Computed properties of LuInCl2Br4 (C2)

LuInCl2Br4 was modelled from YClBr2 (C2/m) by replacing 50% of the Y by Lu in an ordered pattern, then replacing Y by In.

Method
HSE06+D3: hybrid DFT (VASP), gave the structure
r2SCAN+D3(BJ): meta-GGA DFT (VASP), relaxed for itself
SevenNet-l3i5+D3(BJ): machine-learned potential, relaxed for itself

Computing times, on virtual CPUs of a shared Intel Xeon server
Method | k-points | One run
HSE06+D3 (VASP) | 3×3×3 | 12 min on 16 CPUs
r2SCAN+D3(BJ) (VASP) | 5×5×4 | 6.3 min on 2 CPUs
r2SCAN (VASP) | 5×5×4 | 7.7 min on 2 CPUs
MGGAC (VASP) | 5×5×4 | 4.4 min on 2 CPUs
B1WC (VASP) | 3×3×2 | 2.7 min on 8 CPUs
HSE06+BSE (VASP) | 4×4×4 | 19 min on 16 CPUs
SevenNet-l3i5+D3(BJ) | n/a | under 1 s on 1 CPU
One run is the wall time to compute the 8-atom cell from scratch, at fixed geometry with those k-points, plus any analysis of its bands, orbitals and charges, which differs between methods. Semilocal runs correct the energies, forces and stresses of HSE06+D3 (VASP) for a coarse k-mesh, and a single run's time leaves them out. The time of a method with +BSE in its name includes its semilocal bands and screening, but not the run whose gap it borrows.

The formation energy's elemental references include the Br2 molecule. HSE06+D3 (VASP): In tests on layered crystals, this functional mostly had a layer's own lattice within 1%, but put the layers 2 to 3% too far apart. The HSE06+D3 k-mesh is coarse, which can put its gap about 0.05 eV off.

Structure
{"space_group": "C2 (No. 5)", "abc_angstrom": [6.889, 11.632, 6.887], "angles": [90, 108.54, 90], "sites": [["Cl", "4c", 0.2056, 0.9968, 0.2225], ["Br", "4c", 0.2487, 0.6773, 0.2416], ["Br", "4c", 0.2588, 0.3278, 0.2366], ["Lu", "2a", 0, 0.1631, 0], ["In", "2a", 0, 0.8332, 0]]}

Properties
Property | Method and value
Band gap (eV) | HSE06+D3 gives 4.05, r2SCAN+D3(BJ) gives 3.23
Formation energy (eV/atom) | r2SCAN+D3(BJ) gives −1.833, SevenNet-l3i5+D3(BJ) gives −1.670
Volume per atom (Å³) | HSE06+D3 gives 32.70, r2SCAN+D3(BJ) gives 30.99, SevenNet-l3i5+D3(BJ) gives 30.82
Bulk modulus (GPa) | SevenNet-l3i5+D3(BJ) gives 13
Harmonic-mean electron mass (m_e) | r2SCAN+D3(BJ) gives 0.806
Harmonic-mean hole mass (m_e) | r2SCAN+D3(BJ) gives 1.43

In HSE06+D3 the gap is indirect; the conduction edge is mainly In s and Br p. MGGAC in the program VASP disagrees on the harmonic-mean electron mass, giving 1.093 m_e.

Stability
At 0 K, SevenNet-l3i5+D3(BJ) finds no imaginary vibration in a supercell of 64 atoms.